Relaxed structures: Zn2SSe

One point defect at a time was put into Zn2SSe: Se-on-S antisite; Zn vacancy (next to 3 S and 1 Se). The perfect cell has 28 atoms. Its lattice was held, and the atoms relaxed.

A neutral Se-on-S antisite in Zn2SSe (R3m), 28-atom cell, relaxed in PBE (VASP):
{"group": "R3", "cell": {"a": 10.458, "c": 19.386}, "sites": [["S", "9b", 0.0463, 0.8102, 0.7559], ["S", "9b", 0.1433, 0.431, 0.0887], ["Se", "3a", 0, 0, 0.0888], ["Se", "3a", 0, 0, 0.5898], ["Se", "9b", 0.0479, 0.808, 0.2573], ["Se", "9b", 0.142, 0.4272, 0.589], ["Zn", "3a", 0, 0, 0.2152], ["Zn", "3a", 0, 0, 0.7179], ["Zn", "9b", 0.0462, 0.8079, 0.3848], ["Zn", "9b", 0.0481, 0.81, 0.8773], ["Zn", "9b", 0.1358, 0.4197, 0.7166], ["Zn", "9b", 0.1436, 0.429, 0.2099]]}

A neutral Zn vacancy (next to 3 S and 1 Se) in Zn2SSe (R3m), 28-atom cell, spin-polarized, relaxed in PBE (VASP):
{"group": "R3", "cell": {"a": 10.458, "c": 19.386}, "sites": [["S", "3a", 0, 0, 0.3743], ["S", "9b", 0.0479, 0.8069, 0.04], ["S", "9b", 0.1402, 0.4298, 0.3744], ["Se", "3a", 0, 0, 0.8821], ["Se", "9b", 0.0491, 0.8102, 0.5426], ["Se", "9b", 0.1433, 0.4297, 0.8755], ["Zn", "3a", 0, 0, 0.4949], ["Zn", "9b", 0.0433, 0.8025, 0.6727], ["Zn", "9b", 0.0477, 0.8085, 0.1582], ["Zn", "9b", 0.1453, 0.4251, 0.0057], ["Zn", "9b", 0.1477, 0.4365, 0.4958]]}
